Relaxed structures: CuGaSe2

In CuGaSe2, one Cu atom in 8 was replaced by Rh, Ta or Re. All runs used one cell of 32 atoms, in which the atoms and the lattice relaxed.

Rh substituting for Cu in CuGaSe2 (I-42d), 1 in 8, spin-polarized, relaxed in r2SCAN:
{"group": "I-4", "cell": {"a": 7.977, "c": 22.118}, "sites": [["Cu", "2a", 0, 0, 0], ["Cu", "2c", 0, 0.5, 0.25], ["Cu", "2d", 0, 0.5, 0.75], ["Cu", "8g", 0.2483, 0.7501, 0.1255], ["Ga", "4e", 0, 0, 0.2508], ["Ga", "4f", 0, 0.5, 0.0001], ["Ga", "8g", 0.248, 0.7503, 0.8749], ["Rh", "2b", 0, 0, 0.5], ["Se", "8g", 0.0007, 0.2522, 0.3128], ["Se", "8g", 0.0011, 0.7518, 0.0624], ["Se", "8g", 0.0027, 0.2509, 0.8118], ["Se", "8g", 0.0036, 0.7475, 0.5636]]}

Rh substituting for Cu in CuGaSe2 (I-42d), 1 in 8, spin-polarized, relaxed in PBEsol (doubtful):
{"group": "I-4", "cell": {"a": 7.895, "c": 22.206}, "sites": [["Cu", "2a", 0, 0, 0], ["Cu", "2c", 0, 0.5, 0.25], ["Cu", "2d", 0, 0.5, 0.75], ["Cu", "8g", 0.2479, 0.7501, 0.1254], ["Ga", "4e", 0, 0, 0.2507], ["Ga", "4f", 0, 0.5, 0.0001], ["Ga", "8g", 0.2485, 0.7487, 0.8749], ["Rh", "2b", 0, 0, 0.5], ["Se", "8g", 0.0026, 0.7545, 0.0624], ["Se", "8g", 0.0034, 0.2547, 0.3128], ["Se", "8g", 0.0052, 0.2537, 0.812], ["Se", "8g", 0.008, 0.7535, 0.5629]]}

Rh substituting for Cu in CuGaSe2 (I-42d), 1 in 8, spin-polarized, relaxed in r2SCAN+rVV10:
{"group": "I-4", "cell": {"a": 7.942, "c": 22.014}, "sites": [["Cu", "2a", 0, 0, 0], ["Cu", "2c", 0, 0.5, 0.25], ["Cu", "2d", 0, 0.5, 0.75], ["Cu", "8g", 0.2481, 0.7501, 0.1255], ["Ga", "4e", 0, 0, 0.2509], ["Ga", "4f", 0, 0.5, 0.0001], ["Ga", "8g", 0.2479, 0.7502, 0.8749], ["Rh", "2b", 0, 0, 0.5], ["Se", "8g", 0.0008, 0.2525, 0.3129], ["Se", "8g", 0.0013, 0.7522, 0.0624], ["Se", "8g", 0.003, 0.2511, 0.8118], ["Se", "8g", 0.004, 0.7475, 0.5636]]}

Rh substituting for Cu in CuGaSe2 (I-42d), 1 in 8, spin-polarized, relaxed in HSE06:
{"group": "I-4", "cell": {"a": 8.03, "c": 22.159}, "sites": [["Cu", "2a", 0, 0, 0], ["Cu", "2c", 0, 0.5, 0.25], ["Cu", "2d", 0, 0.5, 0.75], ["Cu", "8g", 0.2482, 0.75, 0.1254], ["Ga", "4e", 0, 0, 0.2506], ["Ga", "4f", 0, 0.5, 0.0003], ["Ga", "8g", 0.2486, 0.7502, 0.8749], ["Rh", "2b", 0, 0, 0.5], ["Se", "8g", 0, 0.7513, 0.812], ["Se", "8g", 0.0008, 0.746, 0.5632], ["Se", "8g", 0.0014, 0.2505, 0.0625], ["Se", "8g", 0.0015, 0.7505, 0.3127]]}

Ta substituting for Cu in CuGaSe2 (I-42d), 1 in 8, spin-polarized, relaxed in r2SCAN:
{"group": "I-4", "cell": {"a": 7.994, "c": 22.464}, "sites": [["Cu", "2a", 0, 0, 0], ["Cu", "2c", 0, 0.5, 0.25], ["Cu", "2d", 0, 0.5, 0.75], ["Cu", "8g", 0.2411, 0.7468, 0.1263], ["Ga", "4e", 0, 0, 0.2511], ["Ga", "4f", 0, 0.5, 0.0016], ["Ga", "8g", 0.2454, 0.7529, 0.872], ["Se", "8g", 0.0014, 0.2461, 0.0629], ["Se", "8g", 0.0015, 0.2531, 0.3119], ["Se", "8g", 0.005, 0.7519, 0.5648], ["Se", "8g", 0.0084, 0.2509, 0.8109], ["Ta", "2b", 0, 0, 0.5]]}

Ta substituting for Cu in CuGaSe2 (I-42d), 1 in 8, spin-polarized, relaxed in PBEsol:
{"group": "I-4", "cell": {"a": 7.946, "c": 22.447}, "sites": [["Cu", "2a", 0, 0, 0], ["Cu", "2c", 0, 0.5, 0.25], ["Cu", "2d", 0, 0.5, 0.75], ["Cu", "8g", 0.2396, 0.7454, 0.126], ["Ga", "4e", 0, 0, 0.2508], ["Ga", "4f", 0, 0.5, 0.0023], ["Ga", "8g", 0.2454, 0.7527, 0.8713], ["Se", "8g", 0.0007, 0.243, 0.063], ["Se", "8g", 0.0044, 0.2555, 0.3116], ["Se", "8g", 0.0082, 0.7536, 0.5652], ["Se", "8g", 0.0124, 0.2534, 0.811], ["Ta", "2b", 0, 0, 0.5]]}

Ta substituting for Cu in CuGaSe2 (I-42d), 1 in 8, spin-polarized, relaxed in r2SCAN+rVV10:
{"group": "I-4", "cell": {"a": 7.958, "c": 22.338}, "sites": [["Cu", "2a", 0, 0, 0], ["Cu", "2c", 0, 0.5, 0.25], ["Cu", "2d", 0, 0.5, 0.75], ["Cu", "8g", 0.2407, 0.7469, 0.1261], ["Ga", "4e", 0, 0, 0.2512], ["Ga", "4f", 0, 0.5, 0.0013], ["Ga", "8g", 0.2451, 0.7528, 0.8719], ["Se", "8g", 0.0016, 0.2535, 0.312], ["Se", "8g", 0.0019, 0.2458, 0.0629], ["Se", "8g", 0.0052, 0.7516, 0.5652], ["Se", "8g", 0.0088, 0.251, 0.8109], ["Ta", "2b", 0, 0, 0.5]]}

Re substituting for Cu in CuGaSe2 (I-42d), 1 in 8, relaxed in r2SCAN:
{"group": "I-4", "cell": {"a": 7.994, "c": 22.246}, "sites": [["Cu", "2a", 0, 0, 0], ["Cu", "2c", 0, 0.5, 0.25], ["Cu", "2d", 0, 0.5, 0.75], ["Cu", "8g", 0.2424, 0.7472, 0.1257], ["Ga", "4e", 0, 0, 0.2498], ["Ga", "4f", 0, 0.5, 0.5003], ["Ga", "8g", 0.2491, 0.7501, 0.8739], ["Re", "2b", 0, 0, 0.5], ["Se", "8g", 0.0015, 0.2523, 0.3118], ["Se", "8g", 0.0021, 0.2479, 0.0623], ["Se", "8g", 0.0054, 0.2526, 0.8123], ["Se", "8g", 0.0082, 0.7599, 0.5629]]}

Re substituting for Cu in CuGaSe2 (I-42d), 1 in 8, relaxed in PBEsol:
{"group": "I-4", "cell": {"a": 7.941, "c": 22.208}, "sites": [["Cu", "2a", 0, 0, 0], ["Cu", "2c", 0, 0.5, 0.25], ["Cu", "2d", 0, 0.5, 0.75], ["Cu", "8g", 0.2405, 0.7471, 0.126], ["Ga", "4e", 0, 0, 0.25], ["Ga", "4f", 0, 0.5, 0.5004], ["Ga", "8g", 0.2484, 0.7493, 0.8739], ["Re", "2b", 0, 0, 0.5], ["Se", "8g", 0.0006, 0.2456, 0.0622], ["Se", "8g", 0.0033, 0.2548, 0.3119], ["Se", "8g", 0.008, 0.2547, 0.8121], ["Se", "8g", 0.0121, 0.7617, 0.5633]]}

Re substituting for Cu in CuGaSe2 (I-42d), 1 in 8, relaxed in r2SCAN+rVV10:
{"group": "I-4", "cell": {"a": 7.955, "c": 22.135}, "sites": [["Cu", "2a", 0, 0, 0], ["Cu", "2c", 0, 0.5, 0.25], ["Cu", "2d", 0, 0.5, 0.75], ["Cu", "8g", 0.2423, 0.7471, 0.1256], ["Ga", "4e", 0, 0, 0.25], ["Ga", "4f", 0, 0.5, 0.5004], ["Ga", "8g", 0.2487, 0.7499, 0.8739], ["Re", "2b", 0, 0, 0.5], ["Se", "8g", 0.0016, 0.2527, 0.312], ["Se", "8g", 0.002, 0.2477, 0.0622], ["Se", "8g", 0.0059, 0.2528, 0.8123], ["Se", "8g", 0.0085, 0.7591, 0.5631]]}
